Relaxed structures from a DFT study of Si on O's site in BeO (P63mc)

They can include metastable forms and reference structures, such as a clean host or a free molecule. Learned potentials proposed many of the starting structures, and made any amorphous part.

A periodic cell (Be52O51Si, net moment 2 μB), relaxed in HSE06:
104
Lattice="6.7271 6.991 0 -2.6908 9.3213 0 4.0363 2.3303 8.741" pbc="T T T"
Be 2.708 10.873 0.006
Be 1.337 13.196 0
Be 4.034 13.218 0.005
O 2.691 6.223 1.649
O 1.337 8.537 1.649
Si 6.725 8.557 1.561
O 1.364 3.944 1.662
O 4.02 3.857 1.654
O 0.008 6.209 1.651
O 5.321 6.168 1.66
O -1.297 8.49 1.657
O 3.967 8.532 1.657
O 0.08 10.847 1.659
O 2.727 10.875 1.656
O 5.364 10.956 1.659
O 4.02 13.237 1.655
Be 2.677 3.087 2.194
Be 4.001 5.388 2.185
Be 1.366 5.473 2.185
Be 0.026 7.725 2.192
Be 2.646 7.769 2.187
Be 1.415 10.09 2.183
Be 4.065 10.095 2.196
Be 2.692 12.429 2.181
Be 5.355 12.486 2.186
Be 4.024 14.784 2.193
Be 5.094 7.617 2.373
Be -1.04 9.918 2.353
Be 6.715 10.422 2.374
O 2.682 3.095 3.846
O 4.022 5.42 3.838
O 1.348 5.453 3.834
O 0.007 7.755 3.848
O 2.676 7.773 3.84
O 1.367 10.087 3.831
O 4.052 10.095 3.846
O 2.694 12.426 3.831
O 5.379 12.448 3.837
O 4.035 14.77 3.839
O 5.294 7.724 3.949
O 8.145 7.717 3.928
O 6.721 10.197 3.949
Be 6.72 8.55 4.287
Be 1.36 3.916 4.407
Be 4.033 3.872 4.356
Be 2.682 6.224 4.365
Be 5.374 6.185 4.404
Be 1.342 8.541 4.384
Be 4 8.554 4.427
Be 0.035 10.867 4.4
Be 2.702 10.864 4.355
Be 5.358 10.908 4.426
Be 4.042 13.218 4.356
Be 6.731 13.205 4.385
Be 5.389 15.501 4.421
O 4.04 3.879 6.001
O 2.678 6.232 5.995
O 5.401 6.208 6.018
O 1.339 8.544 6.031
O 6.73 8.546 6.004
O 9.429 8.528 6.014
O 2.693 10.85 5.985
O 8.072 10.897 6.02
O 4.06 13.214 5.986
O 6.733 13.205 6.031
O 4.023 8.55 6.052
O 5.364 10.887 6.052
O 5.382 15.517 6.05
Be 2.661 3.086 6.492
Be 4.034 5.477 6.484
Be 5.392 7.772 6.547
Be 8.065 7.764 6.549
Be 6.725 10.094 6.544
Be 2.739 12.401 6.461
Be 2.682 7.773 6.569
Be 1.349 10.097 6.558
Be 4.03 10.098 6.572
Be 5.389 12.435 6.568
Be 8.08 12.436 6.563
Be 4.036 14.747 6.567
Be 6.73 14.754 6.575
O 2.779 12.377 8.047
O 4.034 5.511 8.074
O 9.355 10.057 8.08
O 6.719 5.422 8.216
O 2.683 7.779 8.212
O 5.387 7.77 8.201
O 8.065 7.754 8.204
O 4.041 10.09 8.211
O 6.722 10.094 8.197
O 5.403 12.43 8.212
O 8.087 12.427 8.213
O 6.731 14.758 8.22
O 8.074 17.099 8.211
Be 4.066 3.866 8.318
Be 5.365 6.21 8.724
Be 4.04 8.543 8.733
Be 6.726 8.543 8.729
Be 9.407 8.555 8.724
Be 2.701 10.886 8.721
Be 5.386 10.871 8.731
Be 8.079 10.862 8.72
Be 4.036 13.185 8.724
Be 9.435 13.21 8.727

A periodic cell (Be52O51Si, charge -1, net moment 1 μB), relaxed in HSE06:
104
Lattice="6.7271 6.991 0 -2.6908 9.3213 0 4.0363 2.3303 8.741" pbc="T T T"
Be 0.006 6.213 0.002
Be 1.352 8.541 0
Be -1.334 8.558 0.002
Be -0.008 10.853 0
Be 2.706 10.872 0.015
Be 5.397 10.883 0.002
Be 1.334 13.197 0.011
Be 4.033 13.225 0.014
Si 6.754 8.556 1.586
O 1.359 3.942 1.66
O 4.011 3.851 1.663
O 0.018 6.197 1.661
O 2.687 6.22 1.658
O 5.307 6.167 1.659
O -1.26 8.413 1.657
O 1.337 8.532 1.66
O 3.935 8.535 1.657
O 0.098 10.835 1.659
O 2.721 10.876 1.661
O 5.31 11.036 1.654
O 4 13.257 1.661
Be 2.658 3.066 2.193
Be 3.996 5.385 2.186
Be 1.365 5.456 2.19
Be 0.039 7.707 2.205
Be 2.639 7.765 2.192
Be 1.407 10.088 2.191
Be 4.073 10.102 2.191
Be 2.686 12.43 2.184
Be 5.341 12.519 2.196
Be 4.03 14.807 2.189
Be 5.087 7.632 2.326
Be -1.106 9.887 2.307
Be 6.639 10.41 2.31
O 2.681 3.089 3.847
O 4.023 5.419 3.842
O 1.354 5.453 3.842
O 2.678 7.774 3.848
Be 6.745 8.55 3.774
O 1.379 10.087 3.841
O 4.056 10.099 3.847
O 2.694 12.429 3.835
O 5.375 12.463 3.85
O 4.038 14.777 3.842
O 0.019 7.746 3.864
O 5.284 7.719 3.909
O 8.187 7.69 3.93
O 6.719 10.228 3.923
Be 1.351 3.906 4.401
Be 4.028 3.872 4.359
Be 2.684 6.225 4.367
Be 5.384 6.2 4.4
Be 1.346 8.542 4.391
Be 4.019 8.556 4.422
Be 0.03 10.856 4.404
Be 2.707 10.864 4.359
Be 5.369 10.905 4.426
Be 4.04 13.227 4.362
Be 6.736 13.203 4.393
Be 5.397 15.509 4.432
O 4.04 3.883 6.001
O 2.678 6.236 5.996
O 5.404 6.213 6.013
O 1.342 8.547 6.039
O 9.437 8.531 6.023
O 4.028 8.552 6.048
O 2.698 10.853 5.99
O 8.074 10.897 6.02
O 4.058 13.217 5.992
O 6.735 13.204 6.04
O 6.735 8.55 6.12
O 5.367 10.891 6.053
O 5.386 15.512 6.063
Be 2.659 3.087 6.495
Be 4.039 5.485 6.482
Be 6.728 10.069 6.549
Be 2.734 12.405 6.472
Be 2.69 7.777 6.572
Be 5.42 7.789 6.551
Be 8.046 7.779 6.553
Be 1.35 10.103 6.565
Be 4.039 10.098 6.574
Be 5.388 12.433 6.573
Be 8.081 12.431 6.566
Be 4.036 14.754 6.572
Be 6.73 14.757 6.583
O 4.032 5.519 8.063
O 9.358 10.063 8.085
O 2.77 12.384 8.054
O 6.717 5.423 8.221
O 8.075 7.748 8.228
O 2.682 7.788 8.211
O 5.377 7.767 8.221
O 4.046 10.091 8.21
O 6.724 10.108 8.22
O 5.401 12.431 8.215
O 8.087 12.431 8.216
O 6.731 14.758 8.229
O 8.076 17.103 8.216
Be 4.048 3.888 8.36
Be 5.359 6.21 8.736
Be 6.726 8.544 8.723
Be 9.407 8.558 8.733
Be 8.081 10.867 8.733

A periodic cell (Be52O51Si, charge -2), relaxed in HSE06:
104
Lattice="6.7271 6.991 0 -2.6908 9.3213 0 4.0363 2.3303 8.741" pbc="T T T"
Be 1.317 3.874 0.013
Be 0.004 6.217 0.006
Be 5.367 6.233 0.014
Be 1.352 8.543 0.006
Be 4.054 8.531 0.013
Be -1.343 8.572 0.014
Be -0.019 10.853 0.017
Be 2.711 10.869 0.022
Be 5.408 10.873 0.015
Be 1.33 13.194 0.023
Be 4.034 13.226 0.022
Si 6.733 8.546 1.581
O 4.007 3.832 1.667
O 1.402 4.014 1.659
O 5.268 6.1 1.658
O 0.016 6.216 1.664
O 2.685 6.234 1.66
O -1.259 8.43 1.656
O 1.334 8.53 1.664
O 3.898 8.534 1.658
O 0.16 10.828 1.656
O 2.749 10.875 1.663
O 5.341 11.037 1.655
O 4.009 13.256 1.663
Be 2.632 3.049 2.185
Be 3.979 5.368 2.189
Be 1.37 5.487 2.193
Be 0.029 7.726 2.206
Be 2.643 7.767 2.197
Be 1.436 10.083 2.193
Be 4.115 10.078 2.187
Be 2.692 12.429 2.181
Be 5.35 12.514 2.196
Be 4.019 14.837 2.184
Be 5.139 7.629 2.28
Be -1.1 9.954 2.285
Be 6.725 10.383 2.283
Be 6.727 8.546 3.656
O 2.677 3.085 3.849
O 4.009 5.408 3.849
O 1.351 5.463 3.85
O 1.387 10.085 3.846
O 4.062 10.097 3.85
O 2.696 12.426 3.836
O 4.033 14.778 3.843
O 0.014 7.748 3.869
O 5.26 7.704 3.922
O 8.189 7.689 3.926
O 2.667 7.774 3.857
O 6.721 10.237 3.924
O 5.373 12.467 3.853
Be 1.343 3.903 4.397
Be 4.022 3.866 4.354
Be 2.681 6.226 4.37
Be 5.374 6.207 4.395
Be 1.343 8.542 4.394
Be 4.024 8.546 4.416
Be 0.021 10.852 4.398
Be 2.714 10.86 4.356
Be 5.379 10.899 4.416
Be 4.039 13.232 4.358
Be 6.732 13.206 4.394
Be 5.389 15.52 4.423
O 4.038 3.879 5.994
O 2.675 6.237 5.999
O 5.403 6.209 6.014
O 1.338 8.547 6.045
O 9.434 8.524 6.018
O 2.696 10.851 5.989
O 8.07 10.901 6.016
O 4.057 13.217 5.991
O 6.733 13.205 6.045
O 4.022 8.554 6.053
O 5.364 10.891 6.053
O 5.382 15.511 6.063
O 6.733 8.55 6.154
Be 2.652 3.082 6.489
Be 4.038 5.482 6.481
Be 2.731 12.405 6.472
Be 2.69 7.778 6.577
Be 5.418 7.788 6.553
Be 8.04 7.779 6.559
Be 1.346 10.104 6.569
Be 4.038 10.098 6.576
Be 6.727 10.068 6.554
Be 5.386 12.431 6.576
Be 8.082 12.429 6.571
Be 4.032 14.754 6.575
Be 6.724 14.758 6.587
O 2.77 12.38 8.044
O 4.029 5.523 8.052
O 9.34 10.051 8.059
O 6.714 5.421 8.222
O 8.07 7.74 8.231
O 2.68 7.79 8.214
O 5.369 7.768 8.223
O 4.043 10.095 8.211
O 6.719 10.112 8.223
O 5.403 12.431 8.214
O 8.09 12.431 8.217
O 6.731 14.756 8.231
O 8.073 17.103 8.217
Be 4.035 3.881 8.38
Be 6.722 8.545 8.724

A periodic cell (Be52O51Si, charge +1, net moment 1 μB), relaxed in HSE06:
104
Lattice="6.7271 6.991 0 -2.6908 9.3213 0 4.0363 2.3303 8.741" pbc="T T T"
Be 5.371 6.185 0.002
Be -1.338 8.515 0.004
Be 0.021 10.874 0.004
Be 2.7 10.877 0.002
Be 1.344 13.191 0
Be 4.031 13.209 0.005
Si 6.738 8.546 1.48
O 1.412 3.985 1.641
O 0.023 6.199 1.642
O 1.349 8.534 1.647
O 3.985 8.533 1.648
O 5.34 10.99 1.636
O 4.021 3.837 1.656
O 5.3 6.088 1.652
O 2.703 6.229 1.652
O -1.274 8.417 1.651
O 0.067 10.838 1.659
O 2.714 10.868 1.652
O 4.016 13.219 1.654
Be 2.686 3.083 2.189
Be 3.986 5.357 2.19
Be 1.379 5.485 2.183
Be 0.048 7.702 2.191
Be 2.66 7.77 2.185
Be 1.407 10.083 2.185
Be 4.059 10.106 2.183
Be 6.734 10.437 2.199
Be 2.692 12.417 2.182
Be 5.358 12.492 2.183
Be 4.029 14.75 2.188
Be 5.11 7.538 2.277
Be -1.069 9.857 2.295
O 1.35 5.442 3.834
O 0.015 7.753 3.845
O 2.69 7.769 3.833
O 1.365 10.088 3.836
O 4.052 10.096 3.83
O 6.732 10.126 3.825
O 5.384 12.439 3.835
O 4.04 14.756 3.836
O 2.693 3.095 3.858
O 4.026 5.409 3.863
O 5.35 7.74 3.856
O 8.113 7.73 3.871
O 2.688 12.426 3.856
Be 6.732 8.542 4.346
Be 1.347 3.895 4.365
Be 4.035 3.868 4.352
Be 2.678 6.224 4.359
Be 5.394 6.193 4.374
Be 1.349 8.538 4.378
Be 4.024 8.551 4.383
Be 0.025 10.857 4.379
Be 2.705 10.859 4.357
Be 5.378 10.886 4.373
Be 4.048 13.207 4.359
Be 6.733 13.201 4.379
Be 5.392 15.5 4.399
O 2.676 6.241 5.994
O 5.407 6.228 5.998
O 4.038 8.547 6.02
O 6.736 8.549 5.997
O 9.419 8.529 6.016
O 1.342 8.553 6.025
O 2.7 10.859 6.008
O 5.381 10.878 6.018
O 8.065 10.882 6.007
O 4.053 13.203 6.009
O 6.733 13.204 6.027
O 5.383 15.52 6.032
O 4.038 3.884 6.139
Be 4.038 5.575 6.473
Be 5.395 7.787 6.543
Be 9.328 10.043 6.495
Be 6.717 10.099 6.544
Be 2.782 12.373 6.489
Be 8.065 7.75 6.551
Be 2.683 7.792 6.555
Be 1.349 10.091 6.561
Be 4.05 10.089 6.554
Be 5.401 12.426 6.558
Be 8.071 12.439 6.553
Be 4.046 14.753 6.561
Be 6.732 14.756 6.565
Be 4.036 3.928 7.877
O 4.037 5.513 8.094
O 6.722 5.428 8.208
O 2.687 7.79 8.195
O 5.394 7.783 8.186
O 8.066 7.757 8.197
O 4.045 10.101 8.194
O 6.734 10.099 8.191
O 9.408 10.097 8.163
O 2.7 12.427 8.172
O 5.391 12.426 8.204
O 8.084 12.43 8.203
O 6.73 14.757 8.21
O 8.071 17.097 8.212
Be 5.4 6.24 8.726
Be 4.045 8.547 8.728
Be 6.732 8.551 8.733
Be 5.387 10.872 8.733
Be 8.061 10.885 8.737
Be 9.409 13.238 8.727

A periodic cell (Be52O51Si, charge +6), relaxed in DD-RSH-CAM:
104
Lattice="6.7271 6.991 0 -2.6908 9.3213 0 4.0363 2.3303 8.741" pbc="T T T"
Be -1.378 8.548 0
O 1.389 3.88 1.606
O 0.03 6.186 1.613
O 2.725 6.209 1.597
O 5.387 6.181 1.607
O -1.337 8.526 1.633
O 1.344 8.542 1.619
O 4.042 8.537 1.617
O 0.047 10.859 1.621
O 2.75 10.857 1.636
O 5.402 10.88 1.614
O 1.364 13.168 1.623
O 4.044 13.213 1.614
Be 4.024 5.353 2.136
Be 1.407 5.473 2.133
Be 0.043 7.698 2.144
Be 2.63 7.746 2.111
Be 1.448 10.092 2.147
Be 4.07 10.094 2.092
Be 5.367 12.498 2.113
Be 2.74 3.09 2.152
Be 5.014 7.52 2.171
Be -0.909 9.852 2.202
Be 6.764 10.538 2.166
Be 2.719 12.416 2.15
Be 4.041 14.729 2.155
O 5.427 7.759 3.696
O 8.112 7.752 3.741
O 6.761 10.062 3.696
O 2.728 3.089 3.825
O 1.373 5.419 3.788
O 4.053 5.414 3.804
O 2.666 7.734 3.768
O 0.015 7.752 3.798
O 1.391 10.086 3.811
O 2.722 12.407 3.825
O 5.406 12.467 3.772
O 4.049 14.745 3.815
O 4.136 10.046 3.902
Si 6.788 8.509 4.176
Be 4.078 3.865 4.34
Be 2.701 6.195 4.333
Be 1.328 8.532 4.347
Be 3.856 8.514 4.26
Be 5.334 11.045 4.257
Be 4.04 13.197 4.34
Be 6.774 13.202 4.34
Be 1.509 3.961 4.37
Be 5.388 6.04 4.372
Be 0.163 10.916 4.381
Be 2.693 10.89 4.361
Be 5.411 15.354 4.39
Be 5.173 9.444 5.544
O 6.531 8.653 5.778
O 4.04 3.877 6.043
O 2.703 6.229 5.976
O 5.389 6.189 5.971
O 1.352 8.541 5.989
O 9.412 8.521 5.98
O 4.052 8.559 5.971
O 2.664 10.893 6.003
O 5.384 10.857 5.973
O 8.1 10.88 5.971
O 4.059 13.2 5.986
O 6.744 13.188 5.982
O 5.395 15.52 5.983
Be 2.681 3.076 6.512
Be 4.018 5.452 6.492
Be 1.355 10.077 6.548
Be 2.728 12.441 6.501
Be 8.097 12.459 6.533
Be 6.765 14.715 6.546
Be 5.296 7.592 6.625
Be 8.329 7.593 6.638
Be 2.611 7.731 6.561
Be 6.831 10.278 6.63
Be 5.398 12.525 6.565
Be 4.057 14.731 6.554
Be 3.822 10.224 6.736
Be 4.05 3.881 8.187
O 4.052 5.435 8.161
O 6.744 5.421 8.173
O 8.095 7.749 8.159
O 2.708 7.763 8.165
O 5.398 7.75 8.16
O 4.023 10.107 8.23
O 6.749 10.098 8.165
O 9.431 10.088 8.168
O 2.702 12.425 8.178
O 5.4 12.42 8.171
O 8.096 12.419 8.169
O 6.744 14.743 8.171
O 8.079 17.085 8.174
Be 5.421 6.183 8.699
Be 4.039 8.525 8.722
Be 6.753 8.528 8.692
Be 9.441 8.525 8.699
Be 5.391 10.891 8.727
Be 8.099 10.888 8.693
Be 4.062 13.204 8.694
Be 6.755 13.203 8.707
Be 9.425 13.204 8.672
Be 5.402 15.492 8.723
Be 8.074 15.527 8.709

A periodic cell (Be52O51Si, charge +5, net moment 1 μB), relaxed in DD-RSH-CAM:
104
Lattice="6.7271 6.991 0 -2.6908 9.3213 0 4.0363 2.3303 8.741" pbc="T T T"
Be -1.373 8.545 0.005
O 1.378 3.876 1.608
O 0.027 6.197 1.615
O 2.716 6.202 1.599
O 5.386 6.191 1.608
O -1.335 8.532 1.633
O 1.354 8.539 1.619
O 4.047 8.534 1.618
O 0.04 10.857 1.621
O 2.74 10.857 1.634
O 5.404 10.879 1.616
O 1.363 13.176 1.624
O 4.047 13.21 1.617
Be 2.73 3.091 2.146
Be 4.029 5.382 2.139
Be 1.384 5.454 2.137
Be 5.202 7.63 2.101
Be 0.036 7.728 2.147
Be 2.653 7.738 2.113
Be -1.106 9.967 2.13
Be 1.418 10.085 2.15
Be 4.066 10.092 2.09
Be 6.759 10.319 2.098
Be 2.717 12.416 2.15
Be 5.384 12.482 2.115
Be 4.042 14.737 2.15
O 5.375 7.742 3.743
O 6.751 10.113 3.744
O 2.719 3.088 3.817
O 1.367 5.425 3.795
O 4.047 5.415 3.804
O 2.665 7.732 3.772
O 8.138 7.733 3.784
O 0.019 7.755 3.803
O 1.391 10.084 3.814
O 2.721 12.408 3.819
O 5.404 12.471 3.777
O 4.048 14.751 3.814
O 4.127 10.051 3.884
Si 6.775 8.515 4.096
Be 3.881 8.5 4.231
Be 5.354 11.032 4.229
Be 4.071 3.867 4.333
Be 2.697 6.192 4.332
Be 1.336 8.531 4.346
Be 4.041 13.199 4.337
Be 6.77 13.21 4.339
Be 1.485 3.956 4.362
Be 5.38 6.06 4.364
Be 0.145 10.904 4.373
Be 2.693 10.886 4.355
Be 5.417 15.384 4.381
Be 5.201 9.428 5.547
O 6.547 8.644 5.75
O 4.043 3.876 6.014
O 2.707 6.227 5.983
O 5.389 6.179 5.978
O 1.357 8.539 5.995
O 9.42 8.524 5.987
O 4.063 8.565 5.978
O 5.385 10.843 5.98
O 2.667 10.892 6.005
O 8.108 10.886 5.978
O 4.058 13.195 5.989
O 6.744 13.186 5.989
O 5.399 15.519 5.99
Be 2.702 3.086 6.511
Be 4.02 5.431 6.498
Be 1.355 10.078 6.549
Be 2.713 12.447 6.504
Be 8.1 12.458 6.537
Be 6.764 14.718 6.547
Be 5.305 7.586 6.62
Be 8.31 7.611 6.623
Be 2.622 7.731 6.56
Be 6.844 10.266 6.624
Be 5.397 12.514 6.562
Be 4.059 14.728 6.551
Be 3.837 10.22 6.723
O 4.052 5.429 8.167
O 6.745 5.422 8.174
O 5.401 7.75 8.159
O 2.71 7.762 8.169
O 8.093 7.751 8.157
O 4.025 10.106 8.226
O 6.752 10.094 8.164
O 9.434 10.089 8.171
O 2.702 12.425 8.18
O 5.399 12.419 8.171
O 8.095 12.42 8.174
O 6.745 14.744 8.175
O 8.082 17.083 8.177
Be 4.052 3.879 8.335
Be 5.421 6.185 8.708
Be 4.041 8.528 8.731
Be 6.752 8.526 8.704
Be 9.442 8.524 8.706
Be 5.392 10.888 8.735
Be 8.099 10.886 8.703
Be 4.063 13.203 8.702
Be 6.751 13.201 8.713
Be 9.425 13.205 8.685
Be 5.403 15.497 8.727
Be 8.077 15.527 8.715

A periodic cell (Be52O51Si, charge +4), relaxed in DD-RSH-CAM:
104
Lattice="6.7271 6.991 0 -2.6908 9.3213 0 4.0363 2.3303 8.741" pbc="T T T"
Be 1.412 3.915 0.031
Be 5.389 6.141 0.03
Be 0.02 6.204 0.033
Be 2.704 6.205 0.028
Be -1.31 8.443 0.046
Be 1.35 8.528 0.034
Be 0.099 10.889 0.049
Be 2.682 10.887 0.031
Be 1.367 13.2 0.026
Be 4.043 13.195 0.034
Be 3.962 8.529 0.111
Be 5.36 10.95 0.115
Si 0.11 1.488 0.438
O 1.359 3.876 1.7
O 4.034 3.876 1.729
O 0.011 6.204 1.683
O 2.709 6.207 1.7
O 5.377 6.205 1.697
O -1.327 8.522 1.679
O 1.356 8.534 1.679
O 4.033 8.545 1.712
O 0.028 10.87 1.703
O 2.724 10.861 1.664
O 5.383 10.883 1.717
O 4.042 13.205 1.68
Be 2.698 3.09 2.198
Be 4.029 5.422 2.175
Be 1.354 5.471 2.203
Be 0.032 7.74 2.224
Be 2.661 7.766 2.232
Be 1.406 10.07 2.215
Be 2.725 12.409 2.201
Be 5.374 12.469 2.24
Be 4.059 14.734 2.224
Be 5.197 7.659 2.301
Be -1.17 9.977 2.283
Be 4.037 10.105 2.268
Be 6.729 10.335 2.315
O 8.075 7.745 3.839
O 5.405 7.784 3.841
O 1.333 5.448 3.852
O 0.014 7.768 3.867
O 2.7 7.763 3.87
O 1.376 10.074 3.852
O 4.041 10.096 3.891
O 6.733 10.112 3.861
O 2.704 12.415 3.864
O 5.378 12.43 3.877
O 4.067 14.746 3.855
O 2.694 3.091 3.998
O 4.057 5.443 3.999
Be 4.09 3.854 4.223
Be 2.616 6.257 4.345
Be 1.285 3.943 4.363
Be 5.523 6.27 4.36
Be 1.358 8.53 4.416
Be 4.032 8.559 4.427
Be 6.745 8.556 4.398
Be 0.025 10.73 4.355
Be 2.703 10.858 4.418
Be 5.358 10.888 4.434
Be 4.049 13.198 4.411
Be 6.694 13.227 4.39
Be 5.402 15.5 4.418
Be 2.663 3.009 5.803
Be 4.105 5.514 5.794
O 2.691 6.177 6.045
O 5.44 6.244 5.992
O 6.747 8.555 6.04
O 8.104 10.897 6.042
O 6.7 13.219 6.042
O 6.734 17.802 5.991
O 3.963 3.927 6.116
O 1.366 8.53 6.065
O 4.046 8.535 6.057
O 2.685 10.893 6.072
O 5.396 10.873 6.066
O 4.008 13.201 6.072
O 5.386 15.529 6.059
Be 7.982 12.486 6.503
Be 2.71 7.782 6.606
Be 5.396 7.783 6.582
Be 8.068 7.752 6.58
Be 1.364 10.079 6.586
Be 4.05 10.092 6.589
Be 6.722 10.081 6.603
Be 2.704 12.416 6.582
Be 5.37 12.42 6.586
Be 4.055 14.752 6.587
Be 6.73 14.774 6.588
Be 2.954 4.517 7.369
O 5.397 7.744 8.238
O 8.094 7.769 8.244
O 4.053 10.082 8.237
O 6.75 10.087 8.249
O 5.41 12.42 8.242
O 8.19 12.362 8.174
O 6.741 14.744 8.248
O 8.079 17.088 8.246
O 6.736 5.43 8.257
O 2.708 7.751 8.25
O 2.702 12.426 8.301
O 3.993 5.317 8.391
O 9.501 10.198 8.383

A periodic cell (Be52O51Si, charge +3, net moment 1 μB), relaxed in DD-RSH-CAM:
104
Lattice="6.7271 6.991 0 -2.6908 9.3213 0 4.0363 2.3303 8.741" pbc="T T T"
Be 1.397 3.885 0.039
Be 0.017 6.196 0.03
Be 2.701 6.204 0.021
Be 5.409 6.176 0.035
Be -1.299 8.477 0.032
Be 1.354 8.524 0.027
Be 0.076 10.866 0.035
Be 2.694 10.878 0.025
Be 1.366 13.204 0.017
Be 4.045 13.205 0.027
Be 3.969 8.552 0.115
Be 5.341 10.931 0.121
Si 0.123 1.488 0.678
O 1.331 3.843 1.71
O 4.03 3.897 1.742
O 0.012 6.191 1.679
O 2.696 6.202 1.693
O 5.383 6.248 1.707
O -1.293 8.473 1.678
O 1.347 8.528 1.674
O 3.958 8.56 1.719
O 0.091 10.869 1.703
O 2.714 10.878 1.666
O 5.328 10.945 1.723
O 4.029 13.227 1.673
Be 4.035 5.46 2.131
Be 2.682 3.078 2.178
Be 1.338 5.442 2.2
Be 0.036 7.726 2.22
Be 2.646 7.768 2.229
Be -1.166 9.978 2.216
Be 1.411 10.072 2.209
Be 2.73 12.415 2.186
Be 5.364 12.481 2.24
Be 4.064 14.755 2.216
Be 5.219 7.785 2.289
Be 4.016 10.119 2.258
Be 6.634 10.254 2.297
O 1.326 5.444 3.845
O 8.076 7.746 3.818
O 0.014 7.764 3.873
O 2.688 7.764 3.869
O 5.386 7.794 3.857
O 1.375 10.072 3.854
O 4.03 10.101 3.891
O 6.708 10.113 3.869
O 2.706 12.418 3.854
O 5.374 12.441 3.885
O 4.061 14.756 3.852
O 2.695 3.096 3.99
O 4.051 5.444 4.014
Be 4.084 3.862 4.103
Be 0.018 10.731 4.339
Be 1.256 3.942 4.355
Be 2.597 6.264 4.353
Be 5.512 6.279 4.351
Be 1.354 8.531 4.416
Be 4.024 8.56 4.427
Be 6.739 8.555 4.386
Be 2.698 10.859 4.417
Be 5.35 10.891 4.432
Be 4.048 13.208 4.411
Be 6.698 13.224 4.402
Be 5.401 15.51 4.405
Be 2.654 3.03 5.78
Be 4.082 5.507 5.763
O 2.685 6.199 6.022
O 5.428 6.236 5.991
O 6.744 8.547 6.039
O 8.08 10.884 6.014
O 6.732 17.814 5.982
O 1.361 8.536 6.063
O 4.041 8.534 6.057
O 2.687 10.89 6.063
O 5.39 10.872 6.063
O 4.021 13.204 6.062
O 6.721 13.208 6.051
O 5.389 15.529 6.055
O 3.965 3.923 6.154
Be 8.026 12.455 6.544
Be 2.705 7.772 6.601
Be 5.391 7.773 6.58
Be 8.072 7.757 6.575
Be 1.363 10.086 6.584
Be 4.049 10.089 6.589
Be 6.727 10.082 6.591
Be 2.73 12.406 6.611
Be 5.384 12.419 6.589
Be 4.052 14.753 6.584
Be 6.735 14.765 6.589
Be 3.237 4.357 7.467
O 2.706 7.742 8.246
O 5.395 7.73 8.237
O 8.104 7.778 8.245
O 4.06 10.072 8.23
O 6.761 10.084 8.241
O 5.414 12.415 8.237
O 8.149 12.385 8.21
O 6.738 14.751 8.249
O 8.084 17.094 8.238
O 6.743 5.431 8.253
O 2.721 12.415 8.264
O 9.545 10.182 8.446
O 4.03 5.292 8.454

A periodic cell (Be52O51Si, charge +2), relaxed in DD-RSH-CAM:
104
Lattice="6.7271 6.991 0 -2.6908 9.3213 0 4.0363 2.3303 8.741" pbc="T T T"
Be -0.002 6.189 0.012
Be 2.698 6.193 0.006
Be 5.389 6.207 0.004
Be 1.355 8.518 0.004
Be 4.023 8.538 0.003
Be 2.689 10.873 0.018
Be 1.358 13.197 0.01
Be 4.02 13.219 0.005
Be 5.289 10.915 0.069
Si 0.276 2.073 1.267
O -1.294 8.493 1.631
O 1.245 3.666 1.685
O 4.015 3.893 1.674
O 0.002 6.196 1.669
O 2.67 6.178 1.67
O 5.371 6.29 1.667
O 1.354 8.517 1.657
O 3.971 8.556 1.655
O 0.168 10.839 1.66
O 2.701 10.891 1.666
O 5.223 11.075 1.695
O 3.987 13.288 1.658
Be -1.107 9.974 2.149
Be 2.745 3.034 2.225
Be 4.029 5.437 2.189
Be 1.326 5.51 2.233
Be 0.025 7.746 2.193
Be 2.66 7.761 2.193
Be 1.427 10.065 2.201
Be 3.991 10.127 2.213
Be 2.688 12.444 2.186
Be 5.303 12.564 2.213
Be 4.031 14.819 2.183
Be 5.212 7.798 2.27
Be 6.384 10.463 2.503
O 1.34 5.433 3.837
O 0.003 7.763 3.845
O 2.69 7.758 3.844
O 8.08 7.775 3.797
O 1.356 10.078 3.845
O 4.039 14.785 3.832
O 2.691 3.101 3.865
O 4.037 5.427 3.881
O 5.367 7.78 3.856
O 4.035 10.098 3.857
O 2.685 12.432 3.856
O 5.37 12.455 3.859
O 6.679 10.172 3.977
Be 4.039 3.858 4.296
Be 1.339 3.902 4.411
Be 2.669 6.23 4.355
Be 5.411 6.229 4.35
Be 1.343 8.534 4.385
Be 4.02 8.552 4.403
Be 6.725 8.552 4.373
Be 0.005 10.844 4.364
Be 2.685 10.849 4.364
Be 4.043 13.235 4.36
Be 6.714 13.219 4.397
Be 5.389 15.54 4.37
Be 5.316 10.916 4.482
O 2.691 6.204 6.024
O 5.389 6.201 6.023
O 1.348 8.529 6.034
O 4.039 8.521 6.042
O 6.725 8.527 6.03
O 9.405 8.514 6.005
O 2.701 10.828 5.989
O 8.057 10.874 6.036
O 4.075 13.21 5.992
O 6.743 13.198 6.037
O 5.382 15.526 6.025
O 5.358 10.876 6.076
O 4.038 3.876 6.156
Be 4.037 5.472 6.237
Be 9.295 10.014 6.503
Be 2.853 12.326 6.457
Be 8.064 7.739 6.565
Be 2.687 7.77 6.573
Be 5.385 7.763 6.563
Be 1.345 10.074 6.551
Be 4.037 10.061 6.581
Be 6.704 10.081 6.572
Be 5.413 12.427 6.578
Be 8.065 12.424 6.58
Be 4.063 14.742 6.552
Be 6.732 14.753 6.568
Be 4.077 3.749 7.822
O 2.782 12.342 8.049
O 6.731 5.41 8.216
O 2.692 7.745 8.219
O 5.378 7.71 8.232
O 8.075 7.752 8.223
O 4.05 10.051 8.215
O 6.733 10.069 8.215
O 9.413 10.061 8.15
O 5.412 12.409 8.211
O 8.081 12.419 8.227
O 6.728 14.752 8.222
O 8.074 17.086 8.202
O 4.045 5.258 8.454
Be 5.439 6.198 8.724
Be 2.712 10.835 8.718
Be 4.089 13.166 8.73
